Relaxed structures: Hf2Nb3MoN6

In Hf2Nb3MoN6, a fraction x of the Hf atoms was replaced by Zr. Every composition used one cell of 12 atoms with 2 of these sites, and the atoms and the lattice relaxed.

HfZrNb3MoN6 (Amm2), relaxed in PBEsol:
{"group": "Amm2", "cell": {"a": 5.514, "b": 2.996, "c": 15.522}, "sites": [["Hf", "2a", 0, 0, 0.2199], ["Mo", "2b", 0.5, 0, 0.4447], ["N", "4c", 0.2569, 0, 0.6653], ["N", "4c", 0.2595, 0, 0.0008], ["N", "4c", 0.262, 0, 0.3344], ["Nb", "2a", 0, 0, 0.5553], ["Nb", "2b", 0.5, 0, 0.1094], ["Nb", "2b", 0.5, 0, 0.7791], ["Zr", "2a", 0, 0, 0.8907]]}

Zr2Nb3MoN6 (Amm2), relaxed in r2SCAN (doubtful):
{"group": "Amm2", "cell": {"a": 5.59, "b": 3.014, "c": 15.621}, "sites": [["Mo", "2b", 0.5, 0, 0.555], ["N", "4c", 0.2601, 0, 0.3358], ["N", "4c", 0.2611, 0, 0.9994], ["N", "4c", 0.2638, 0, 0.6647], ["Nb", "2a", 0, 0, 0.4448], ["Nb", "2b", 0.5, 0, 0.2206], ["Nb", "2b", 0.5, 0, 0.8908], ["Zr", "2a", 0, 0, 0.1086], ["Zr", "2a", 0, 0, 0.7805]]}

Zr2Nb3MoN6 (Amm2), relaxed in PBEsol:
{"group": "Amm2", "cell": {"a": 5.52, "b": 3.001, "c": 15.547}, "sites": [["Mo", "2b", 0.5, 0, 0.5551], ["N", "4c", 0.2592, 0, 0.3358], ["N", "4c", 0.2597, 0, 0.9994], ["N", "4c", 0.2634, 0, 0.6647], ["Nb", "2a", 0, 0, 0.4446], ["Nb", "2b", 0.5, 0, 0.2209], ["Nb", "2b", 0.5, 0, 0.8907], ["Zr", "2a", 0, 0, 0.109], ["Zr", "2a", 0, 0, 0.78]]}
